Relaxed structures: WMoTe4

In WMoTe4, one Te atom in 16 (next to 3 Mo) was replaced by Cl, As or Sb. All runs used one cell of 24 atoms, in which the atoms and the lattice relaxed.

Cl substituting for Te (next to 3 Mo) in WMoTe4 (P-6m2), 1 in 16, relaxed in rev-vdW-DF2 (VASP):
{"group": "P3m1", "cell": {"a": 7.019, "c": 14.103}, "sites": [["Cl", "1a", 0, 0, 0.3699], ["Mo", "1c", "2/3", "1/3", 0.4976], ["Mo", "3d", 0.1417, 0.2833, 0.497], ["Te", "1a", 0, 0, 0.646], ["Te", "1c", "2/3", "1/3", 0.1323], ["Te", "1c", "2/3", "1/3", 0.8705], ["Te", "3d", 0.0059, 0.5029, 0.3725], ["Te", "3d", 0.0107, 0.5053, 0.6202], ["Te", "3d", 0.1663, 0.3325, 0.1312], ["Te", "3d", 0.1675, 0.335, 0.8718], ["W", "1a", 0, 0, 0.0007], ["W", "3d", 0.5008, 0.0016, 0.0017]]}

As substituting for Te (next to 3 Mo) in WMoTe4 (P-6m2), 1 in 16, relaxed in rev-vdW-DF2 (VASP):
{"group": "P3m1", "cell": {"a": 7.062, "c": 13.815}, "sites": [["As", "1a", 0, 0, 0.3801], ["Mo", "1c", "2/3", "1/3", 0.495], ["Mo", "3d", 0.163, 0.326, 0.4953], ["Te", "1a", 0, 0, 0.6302], ["Te", "1c", "2/3", "1/3", 0.1342], ["Te", "1c", "2/3", "1/3", 0.8711], ["Te", "3d", 0.0015, 0.5007, 0.3656], ["Te", "3d", 0.1656, 0.3312, 0.135], ["Te", "3d", 0.167, 0.334, 0.8704], ["Te", "3d", 0.5002, 0.0004, 0.6262], ["W", "1a", 0, 0, 0.0021], ["W", "3d", 0.001, 0.5005, 0.0032]]}

Sb substituting for Te (next to 3 Mo) in WMoTe4 (P-6m2), 1 in 16, relaxed in rev-vdW-DF2 (VASP):
{"group": "P3m1", "cell": {"a": 7.052, "c": 13.996}, "sites": [["Mo", "1c", "2/3", "1/3", 0.498], ["Mo", "3d", 0.1647, 0.3294, 0.4989], ["Sb", "1a", 0, 0, 0.3618], ["Te", "1a", 0, 0, 0.6296], ["Te", "1c", "2/3", "1/3", 0.1324], ["Te", "1c", "2/3", "1/3", 0.8711], ["Te", "3d", 0.0005, 0.5002, 0.6283], ["Te", "3d", 0.0005, 0.5003, 0.3689], ["Te", "3d", 0.1665, 0.333, 0.1324], ["Te", "3d", 0.1667, 0.3333, 0.8712], ["W", "1a", 0, 0, 0.002], ["W", "3d", 0.5, 0.0001, 0.0019]]}
